Relaxed structures: Mg2Pd2Ga

In Mg2Pd2Ga, every Pd atom was replaced by Co or Au. Each began in the structure of Mg2Pd2Ga, and the atoms and the lattice relaxed within its symmetry.

Mg2Co2Ga (Immm), spin-polarized, relaxed in r2SCAN (VASP) (doubtful):
{"group": "Immm", "cell": {"a": 3.923, "b": 4.872, "c": 8.001}, "sites": [["Co", "4g", 0, 0.2646, 0], ["Ga", "2b", 0, 0.5, 0.5], ["Mg", "4i", 0, 0, 0.3015]]}

Mg2Co2Ga (Immm), held on the lattice of Mg2Pd2Ga, spin-polarized, relaxed in PBEsol (VASP):
{"group": "Immm", "cell": {"a": 4.053, "b": 5.505, "c": 7.691}, "sites": [["Co", "4g", 0, 0.2742, 0], ["Ga", "2b", 0, 0.5, 0.5], ["Mg", "4i", 0, 0, 0.3032]]}

Mg2Co2Ga (Immm), held on the lattice of Mg2Pd2Ga, spin-polarized, relaxed in r2SCAN (VASP) (doubtful):
{"group": "Immm", "cell": {"a": 4.063, "b": 5.542, "c": 7.685}, "sites": [["Co", "4g", 0, 0.2823, 0], ["Ga", "2b", 0, 0.5, 0.5], ["Mg", "4i", 0, 0, 0.3023]]}
